Relaxed structures: Ti2CN

One point defect at a time was put into Ti2CN: N vacancy; C-on-N antisite; N interstitial. The perfect cell has 32 atoms. Its lattice was held, and the atoms relaxed.

Ti2CN (Pmm2), relaxed in PBE (VASP):
{"group": "Pmm2", "cell": {"a": 2.689, "b": 2.978, "c": 5.155}, "sites": [["C", "1b", 0, 0.5, 0.331], ["N", "1a", 0, 0, 0.8357], ["Ti", "1c", 0.5, 0, 0.5009], ["Ti", "1d", 0.5, 0.5, 0.9991]]}

A neutral N vacancy in Ti2CN (Pmm2), 32-atom cell, relaxed in PBE (VASP):
{"group": "Fmm2", "cell": {"a": 10.757, "b": 11.914, "c": 10.309}, "sites": [["C", "8c", 0, 0.1226, 0.3357], ["C", "8c", 0, 0.126, 0.8332], ["C", "16e", 0.2499, 0.1256, 0.8357], ["N", "4a", 0, 0, 0.0827], ["N", "8b", 0.25, 0.25, 0.0808], ["N", "8c", 0, 0.2493, 0.082], ["N", "8d", 0.2384, 0, 0.582], ["Ti", "8d", 0.1209, 0, 0.2498], ["Ti", "8d", 0.1321, 0, 0.7559], ["Ti", "16e", 0.1231, 0.124, 0.0006], ["Ti", "16e", 0.1243, 0.25, 0.7491], ["Ti", "16e", 0.1299, 0.1302, 0.4971]]}

A neutral C-on-N antisite in Ti2CN (Pmm2), 32-atom cell, relaxed in PBE (VASP):
{"group": "Fmm2", "cell": {"a": 10.757, "b": 11.914, "c": 10.309}, "sites": [["C", "4a", 0, 0, 0.5812], ["C", "8c", 0, 0.1251, 0.8364], ["C", "8c", 0, 0.1258, 0.333], ["C", "16e", 0.2499, 0.1254, 0.334], ["N", "4a", 0, 0, 0.0823], ["N", "8b", 0.25, 0.25, 0.0831], ["N", "8c", 0, 0.2486, 0.0819], ["N", "8d", 0.2477, 0, 0.0822], ["Ti", "8d", 0.1249, 0, 0.7497], ["Ti", "8d", 0.1251, 0, 0.2498], ["Ti", "16e", 0.1245, 0.1247, 0.0014], ["Ti", "16e", 0.125, 0.2492, 0.7492], ["Ti", "16e", 0.1253, 0.1255, 0.4997]]}

A neutral N interstitial in Ti2CN (Pmm2), 32-atom cell, relaxed in PBE (VASP):
33
Lattice="0 5.3787 5.1547 0 -5.3787 5.1547 5.9568 0 5.1547" pbc="T T T"
C 1.532 -0.054 1.719
Ti 0.039 1.299 2.475
Ti 0 -1.383 2.636
N 0.015 -0.062 4.292
N 0.052 2.692 4.273
N 0.006 -2.72 4.355
N 2.977 -0.032 4.355
Ti 4.468 1.324 5.148
Ti 1.485 -1.387 5.206
Ti 4.468 -1.305 5.194
Ti 1.418 1.301 5.168
Ti 1.493 3.991 5.206
C 1.522 -2.717 6.871
C 1.446 -0.054 6.873
C 4.468 -0.054 6.869
C 1.456 2.662 6.871
C 4.468 2.679 6.885
C 4.468 -2.797 6.989
Ti 2.939 1.299 7.629
Ti 2.862 -4.068 7.844
Ti 0.011 -1.405 7.79
Ti 2.979 -1.383 7.791
Ti 0.117 1.31 7.844
Ti 2.967 3.974 7.79
N 2.963 -0.062 9.446
N 2.926 2.692 9.428
N 2.972 -2.72 9.51
N 0.002 -0.032 9.51
Ti 4.468 1.346 9.733
Ti 1.56 1.301 10.323
Ti 4.468 -1.407 10.351
C 4.468 1.217 11.65
N 4.468 -0.066 12.205
